Relaxed structures: AgCd

Films of AgCd with (11-20) faces were cut to different thicknesses. Each has the bulk's composition, and bare surfaces. The in-plane lattice was held at the bulk's, and all atoms relaxed.

AgCd (P-6m2), relaxed in PBEsol (VASP):
{"group": "P-6m2", "cell": {"a": 3.003, "c": 4.673}, "sites": [["Ag", "1b", 0, 0, 0.5], ["Cd", "1e", "2/3", "1/3", 0]]}

The (11-20) surface of AgCd (P-6m2), 6.0 Å film, relaxed in PBEsol (VASP):
8
Lattice="4.6726 0 0 0 5.202 0 0 0 17.4909" pbc="T T F"
Cd 0 2.524 6.478
Ag 2.336 0.974 6.722
Cd 0 5.125 7.832
Ag 2.336 3.515 7.904
Ag 2.336 0.914 9.587
Cd 0 2.524 9.659
Ag 2.336 3.575 10.769
Cd 0 5.125 11.013

The (11-20) surface of AgCd (P-6m2), 7.5 Å film, relaxed in PBEsol (VASP):
10
Lattice="4.6726 0 0 0 5.202 0 0 0 18.9879" pbc="T T F"
Cd 0 2.55 6.435
Ag 2.336 0.98 6.684
Cd 0 5.139 7.884
Ag 2.336 3.507 7.979
Ag 2.336 0.843 9.494
Cd 0 2.547 9.494
Ag 2.336 3.507 11.009
Cd 0 5.139 11.104
Ag 2.336 0.98 12.304
Cd 0 2.55 12.553

The (11-20) surface of AgCd (P-6m2), 9.0 Å film, relaxed in PBEsol (VASP):
12
Lattice="4.6726 0 0 0 5.202 0 0 0 20.4848" pbc="T T F"
Cd 0 2.558 6.5
Ag 2.336 0.983 6.719
Cd 0 5.141 7.84
Ag 2.336 3.522 7.987
Ag 2.336 0.86 9.545
Cd 0 2.542 9.553
Ag 2.336 3.461 10.939
Cd 0 5.143 10.932
Ag 2.336 0.921 12.497
Cd 0 2.54 12.645
Ag 2.336 3.584 13.766
Cd 0 5.159 13.985

The (11-20) surface of AgCd (P-6m2), 10.5 Å film, relaxed in PBEsol (VASP):
14
Lattice="4.6726 0 0 0 5.202 0 0 0 21.9818" pbc="T T F"
Cd 0 2.557 6.44
Ag 2.336 0.994 6.717
Cd 0 5.153 7.856
Ag 2.336 3.525 7.965
Ag 2.336 0.852 9.541
Cd 0 2.56 9.487
Ag 2.336 3.454 10.991
Cd 0 5.15 10.991
Ag 2.336 0.852 12.441
Cd 0 2.56 12.494
Ag 2.336 3.525 14.016
Cd 0 5.153 14.126
Ag 2.336 0.994 15.265
Cd 0 2.557 15.542
